Relaxed structures: Ti4AuZnC2

Films of Ti4AuZnC2 with (11-20) faces were cut to different thicknesses. Each has the bulk's composition, and bare surfaces. The in-plane lattice was held at the bulk's, and all atoms relaxed.

The (11-20) surface of Ti4AuZnC2 (P-6m2), 4.5 Å film, relaxed in r2SCAN:
24
Lattice="13.632 0 0 0 5.2876 0 0 0 16.0254" pbc="T T F"
Au 0 2.644 6.221
C 3.251 4.365 6.522
C 10.381 4.365 6.522
Ti 2.123 0.714 6.566
Ti 11.509 0.714 6.566
Ti 4.455 2.745 6.676
Ti 9.177 2.745 6.676
Zn 6.816 1.141 6.812
C 3.228 1.719 8.013
C 10.404 1.719 8.013
Ti 2.073 3.475 8.013
Ti 11.559 3.475 8.013
Zn 6.816 3.785 8.013
Au 0 5.238 8.013
Ti 4.419 5.233 8.013
Ti 9.213 5.233 8.013
Zn 6.816 1.141 9.214
Ti 4.455 2.745 9.349
Ti 9.177 2.745 9.349
Ti 2.123 0.714 9.459
Ti 11.509 0.714 9.459
C 3.251 4.365 9.503
C 10.381 4.365 9.503
Au 0 2.644 9.804

The (11-20) surface of Ti4AuZnC2 (P-6m2), 4.5 Å film, relaxed in PBEsol:
24
Lattice="13.5595 0 0 0 5.2398 0 0 0 16.0254" pbc="T T F"
Au 0 2.646 6.318
C 3.257 4.329 6.532
C 10.302 4.329 6.532
Ti 2.13 0.727 6.579
Ti 11.429 0.727 6.579
Ti 4.44 2.708 6.672
Ti 9.119 2.708 6.672
Zn 6.78 1.092 6.802
C 3.242 1.7 8.013
C 10.317 1.7 8.013
Ti 2.082 3.444 8.013
Ti 11.478 3.444 8.013
Zn 6.78 3.709 8.013
Au 0 5.219 8.013
Ti 4.42 5.185 8.013
Ti 9.14 5.185 8.013
Zn 6.78 1.092 9.223
Ti 2.13 0.727 9.446
Ti 11.429 0.727 9.446
Ti 4.44 2.708 9.354
Ti 9.119 2.708 9.354
C 3.257 4.329 9.494
C 10.302 4.329 9.494
Au 0 2.646 9.707

The (11-20) surface of Ti4AuZnC2 (P-6m2), 6.1 Å film, relaxed in r2SCAN:
32
Lattice="13.632 0 0 0 5.2876 0 0 0 17.5382" pbc="T T F"
Au 0 2.562 6.402
Ti 2.193 0.661 6.543
Ti 11.439 0.661 6.543
C 3.366 4.367 6.516
C 10.266 4.367 6.516
Ti 4.494 2.746 6.568
Ti 9.138 2.746 6.568
Zn 6.816 1.362 7.494
Zn 6.816 3.832 7.516
C 3.301 1.704 7.902
C 10.331 1.704 7.902
Au 0 5.192 7.867
Ti 2.194 3.501 8.039
Ti 11.438 3.501 8.039
Ti 4.5 5.223 8.086
Ti 9.132 5.223 8.086
Ti 2.194 0.857 9.499
Ti 11.438 0.857 9.499
Ti 4.5 2.579 9.452
Ti 9.132 2.579 9.452
C 3.301 4.348 9.636
C 10.331 4.348 9.636
Au 0 2.548 9.672
Zn 6.816 1.188 10.022
Zn 6.816 4.006 10.044
Ti 4.494 0.102 10.97
Ti 9.138 0.102 10.97
C 3.366 1.723 11.022
C 10.266 1.723 11.022
Ti 2.193 3.305 10.996
Ti 11.439 3.305 10.996
Au 0 5.205 11.136

The (11-20) surface of Ti4AuZnC2 (P-6m2), 6.1 Å film, relaxed in PBEsol:
32
Lattice="13.5595 0 0 0 5.2398 0 0 0 17.5382" pbc="T T F"
C 3.378 4.329 6.529
C 10.182 4.329 6.529
Ti 2.202 0.669 6.566
Ti 11.357 0.669 6.566
Au 0 2.522 6.576
Ti 4.478 2.7 6.568
Ti 9.081 2.7 6.568
Zn 6.78 1.347 7.505
Zn 6.78 3.801 7.514
C 3.315 1.691 7.92
C 10.244 1.691 7.92
Au 0 5.153 7.869
Ti 2.207 3.475 8.046
Ti 11.353 3.475 8.046
Ti 4.495 5.178 8.086
Ti 9.064 5.178 8.086
Ti 2.207 0.855 9.492
Ti 11.353 0.855 9.492
Ti 4.495 2.559 9.453
Ti 9.064 2.559 9.453
C 3.315 4.31 9.618
C 10.244 4.31 9.618
Au 0 2.533 9.669
Zn 6.78 1.181 10.025
Zn 6.78 3.966 10.033
Ti 4.478 0.08 10.971
Ti 9.081 0.08 10.971
C 3.378 1.709 11.009
C 10.182 1.709 11.009
Ti 2.202 3.289 10.972
Ti 11.357 3.289 10.972
Au 0 5.142 10.962

The (11-20) surface of Ti4AuZnC2 (P-6m2), 7.6 Å film, relaxed in r2SCAN:
40
Lattice="13.632 0 0 0 5.2876 0 0 0 19.0509" pbc="T T F"
Au 0 2.671 6.252
Ti 4.491 2.784 6.548
Ti 9.141 2.784 6.548
C 3.302 4.391 6.513
C 10.33 4.391 6.513
Ti 2.086 0.705 6.61
Ti 11.546 0.705 6.61
Zn 6.816 1.422 7.313
Zn 6.816 3.81 7.745
C 3.34 1.734 7.892
C 10.292 1.734 7.892
Ti 2.192 3.483 8.038
Ti 11.44 3.483 8.038
Ti 4.496 5.26 7.986
Ti 9.136 5.26 7.986
Au 0 5.18 8.058
Zn 6.816 0.376 9.525
Ti 2.268 0.862 9.525
Ti 11.364 0.862 9.525
Au 0 2.517 9.525
Ti 4.564 2.588 9.525
Ti 9.068 2.588 9.525
C 3.39 4.351 9.525
C 10.242 4.351 9.525
Ti 2.192 3.483 11.013
Ti 11.44 3.483 11.013
Au 0 5.18 10.993
Ti 4.496 5.26 11.065
Ti 9.136 5.26 11.065
C 3.34 1.734 11.158
C 10.292 1.734 11.158
Zn 6.816 3.81 11.306
Zn 6.816 1.422 11.738
Ti 2.086 0.705 12.441
Ti 11.546 0.705 12.441
Ti 4.491 2.784 12.503
Ti 9.141 2.784 12.503
C 3.302 4.391 12.538
C 10.33 4.391 12.538
Au 0 2.671 12.799

The (11-20) surface of Ti4AuZnC2 (P-6m2), 7.6 Å film, relaxed in PBEsol:
40
Lattice="13.5595 0 0 0 5.2398 0 0 0 19.0509" pbc="T T F"
Au 0 2.699 6.378
C 3.302 4.351 6.529
C 10.258 4.351 6.529
Ti 2.087 0.717 6.644
Ti 11.473 0.717 6.644
Ti 4.465 2.736 6.556
Ti 9.095 2.736 6.556
Zn 6.78 1.386 7.307
Zn 6.78 3.751 7.784
C 3.343 1.717 7.925
C 10.216 1.717 7.925
Ti 2.191 3.452 8.039
Ti 11.369 3.452 8.039
Ti 4.483 5.207 7.987
Ti 9.077 5.207 7.987
Au 0 5.15 8.082
Zn 6.78 0.385 9.525
Ti 2.269 0.849 9.525
Ti 11.291 0.849 9.525
Au 0 2.501 9.525
Ti 4.552 2.561 9.525
Ti 9.007 2.561 9.525
C 3.389 4.311 9.525
C 10.17 4.311 9.525
Ti 2.191 3.452 11.012
Ti 11.369 3.452 11.012
Au 0 5.15 10.969
C 3.343 1.717 11.126
C 10.216 1.717 11.126
Ti 4.483 5.207 11.064
Ti 9.077 5.207 11.064
Zn 6.78 3.751 11.267
Zn 6.78 1.386 11.744
Ti 2.087 0.717 12.407
Ti 11.473 0.717 12.407
Ti 4.465 2.736 12.495
Ti 9.095 2.736 12.495
C 3.302 4.351 12.522
C 10.258 4.351 12.522
Au 0 2.699 12.673
